Computed properties of ScRuCuGe (F-43m)

This crystal was modelled from ScRuIrGe (F-43m) by replacing Ir by Cu.

Method
We optimised the atoms and lattice with plane-wave r2SCAN in our DFT code, keeping the symmetry. For comparison we relaxed it with the hybrid HSE06 (our DFT code).

Computing times, on virtual CPUs of a shared AMD EPYC server
Method | k-points | One run
r2SCAN (our DFT code) | 11×11×11 | 30 s on 1 CPU
revTPSS (VASP) | 11×11×11 | not given
HSE03 (our DFT code) | 9×9×9 | 33 s on 4 CPUs
HSE06 (our DFT code) | 9×9×9 | 32 s on 4 CPUs
PBEsol+DMFT (w2dynamics) | 16×16×16 | not given
One run is the wall time to compute the 4-atom cell from scratch, at fixed geometry with those k-points, plus any analysis of its bands, orbitals and charges, which differs between methods. DMFT's k-points and times are for primitive cells, which can have fewer atoms, and one run covers its bands and all the iterations of its loop.

A machine-learned potential finds that this structure, once disturbed, distorts and gains at least 65 meV per atom. The plasma energy is the unscreened one, from the bands' slopes on the Fermi surface, which was sampled on a fine grid of its own, and not on the k-mesh. It is not the plasmon's energy, which is shifted by transitions between bands. Among metals that have been measured, Drude fits to optical data mostly come within 10% of such values for simple and noble metals. They are up to about 40% lower for transition metals and their compounds, and lower still for strongly correlated ones. The product ρλ of resistivity and mean free path follows from the Fermi surface alone, which was sampled on a fine grid of its own, and not on the k-mesh. It assumes one mean free path λ for all electrons, and gives neither ρ nor λ by itself. The smaller it is, the less resistivity a thin film's or wire's surfaces add. As a guide to real films it is rough: among metals that have been measured, fits to resistivity against thickness match it for some, and are larger for most, at times tenfold. HSE06 tends to make a metal's bands too wide and its moments too large, so a GGA is often nearer to measurement.

Structure
The crystal is cubic (F-43m). Its primitive cell in fractional coordinates:
a, b, c = 4.356, 4.356, 4.356 Å; α, β, γ = 60°, 60°, 60°
Sc 0 0 0
Ge 0.5 0.5 0.5
Ru 0.75 0.75 0.75
Cu 0.25 0.25 0.25

Properties
Method | Formation energy (eV/atom) | Volume per atom (Å³) | Drude plasma energy (mean over directions), in eV | Resistivity times mean free path, ρλ (mean over directions), in 10⁻¹⁶ Ω m²
r2SCAN | −0.330 | 14.61 | 4.78 | 10.4
HSE06 | −0.392 | 14.65 | n/a | n/a

It has no band gap in r2SCAN, and the states at the Fermi level are mainly Ru d and Sc d. It has none in HSE03 or HSE06 either. Dynamical mean-field theory (PBEsol+DMFT in w2dynamics; U = 4.7 eV and J = 0.62 eV on Ru d) describes the paramagnet at 600 K. Such results depend on U and J. The paramagnet is a Fermi liquid. It has a mass enhancement of 1.1 and no large unscreened d moment.

Stability
At 0 K, r2SCAN finds no imaginary vibration at the zone centre, though the machine-learned potential SevenNet-l3i5 finds it unstable, with imaginary vibration in a supercell of 32 atoms (down to 35i cm⁻¹).